Orthorhombic AsNbO4 from first principles

This crystal was built from BiNbO4 (Pmn21; itself made from TiO2 by substitution) by replacing Bi by As.

PBE: plane-wave DFT (VASP), gave the structure
HSE06@PBE: hybrid DFT (GPAW), at the PBE geometry
SevenNet-0+D3(BJ): machine-learned potential, relaxed for itself

Computing times, on virtual CPUs of a shared server
Method | k-points | One run
PBE (VASP) | 7×4×3 | not given
HSE06@PBE (GPAW) | 4×3×2 | 4.1 min on 4 CPUs
SevenNet-0+D3(BJ) | n/a | under 1 s on 1 CPU
One run is the wall time to compute the 12-atom cell from scratch, at fixed geometry with those k-points, plus any analysis of its bands, orbitals and charges, which differs between methods.

An atom moved by 1.6 Å as the cell relaxed, so its bonds may not be those that it was built with. The cell's proportions changed by 76% as it relaxed. A machine-learned potential finds that this structure, once disturbed, distorts and gains at least 13 meV per atom.

data_AsNbO4
_symmetry_space_group_name_H-M 'Pmn21'
_symmetry_Int_Tables_number 31
_cell_length_a 3.985
_cell_length_b 7.606
_cell_length_c 6.789
_cell_angle_alpha 90
_cell_angle_beta 90
_cell_angle_gamma 90
loop_
_atom_site_label
_atom_site_fract_x
_atom_site_fract_y
_atom_site_fract_z
O1 0 0.2192 0.0773
O2 0 0.0496 0.7234
O3 0 0.6698 0.8621
O4 0 0.7229 0.3781
Nb1 0 0.808 0.6571
As1 0 0.2786 0.802

Nb has 5 O at 1.74 to 2.08 Å; As has 4 O at 1.82 to 2.06 Å.

Property | PBE | HSE06@PBE | SevenNet-0+D3(BJ)
Band gap (eV) | 2.86 | 4.34 | n/a
Formation energy (eV/atom) | −1.966 | n/a | −1.871
Volume per atom (Å³) | 17.15 | n/a | 14.32
Harmonic-mean electron mass (m_e) | 1.696 | n/a | n/a

In PBE the gap is nearly direct; the valence edge is mainly O p; the conduction edge is mainly Nb d.

At 0 K, SevenNet-0+D3(BJ) finds it unstable, with imaginary vibration at the zone centre (down to 255i cm⁻¹).